Relaxed structures: Ga2BP3

One point defect at a time was put into Ga2BP3: P vacancy (site 1 of 3); P vacancy (site 3 of 3); B interstitial. The perfect cell has 36 atoms. Its lattice was held, and the atoms relaxed.

A neutral P vacancy (site 1 of 3) in Ga2BP3 (Cc), 36-atom cell, relaxed in LDA:
35
Lattice="0.0185 2.4858 -7.6489 -7.6489 2.4858 0.0185 0.0351 10.049 0.0351" pbc="T T T"
Ga -2.511 4.88 -7.595
Ga -5.131 7.459 -7.583
B -0.08 7.54 -7.593
Ga -7.355 14.561 -7.374
P -1.27 8.848 -6.646
P -3.665 11.224 -6.578
P -6.611 8.791 -6.35
P -0.989 3.715 -6.245
P -3.976 6.041 -6.148
Ga -7.598 12.786 -5.271
B -7.556 7.472 -5.171
Ga -2.585 2.503 -5.067
Ga -2.463 7.538 -5.137
Ga -5.039 10.055 -5.123
B -4.962 5.217 -4.758
P -1.051 6.096 -4.031
P -6.385 6.248 -4.019
P -4.082 3.79 -3.797
P -6.218 11.511 -3.774
P -3.672 8.868 -3.657
P -1.431 11.139 -3.609
B -5.046 2.508 -2.627
Ga -2.47 5.001 -2.558
Ga -0.034 7.594 -2.585
Ga -7.607 4.894 -2.483
Ga -5.123 7.524 -2.459
B -2.596 10.017 -2.457
P -3.804 11.318 -1.534
P -6.189 3.448 -1.328
P -1.508 8.806 -1.241
P -1.127 3.836 -1.088
P -3.682 6.339 -1.111
P -6.585 8.655 -1.074
B -2.527 7.558 -0.089
Ga -5.226 10.204 -0.01

A neutral P vacancy (site 3 of 3) in Ga2BP3 (Cc), 36-atom cell, relaxed in LDA:
35
Lattice="0.0185 2.4858 -7.6489 -7.6489 2.4858 0.0185 0.0351 10.049 0.0351" pbc="T T T"
Ga -2.516 4.972 -7.624
B -0.023 7.523 -7.589
Ga -4.962 12.455 -7.582
P -1.213 8.813 -6.631
P -6.591 8.787 -6.373
P -3.48 11.187 -6.4
P -3.931 6.14 -6.193
P -6.164 13.885 -6.181
P -1.159 3.828 -6.138
B -5.377 5.299 -5.357
B -7.597 7.554 -5.19
Ga -2.455 7.557 -5.104
Ga -5.002 10.006 -5.127
Ga -0.027 10.079 -5.023
Ga -2.745 2.786 -4.656
P -6.39 6.328 -4.101
P -1.065 6.112 -3.997
P -6.181 11.354 -3.669
P -3.65 8.869 -3.635
P -1.454 11.166 -3.562
Ga -2.541 4.752 -2.771
Ga -7.563 4.949 -2.572
Ga -5.081 7.476 -2.497
Ga -0.02 7.502 -2.498
B -2.582 10.008 -2.442
B -5.129 12.24 -2.373
P -6.099 3.553 -1.456
P -3.762 11.253 -1.454
P -1.499 8.805 -1.251
P -3.577 6.291 -1.203
P -1.078 3.858 -1.137
P -6.496 8.618 -1.042
B -2.449 7.536 -0.053
Ga -0.02 0.03 -0.023
Ga -5.099 5.049 -0.004
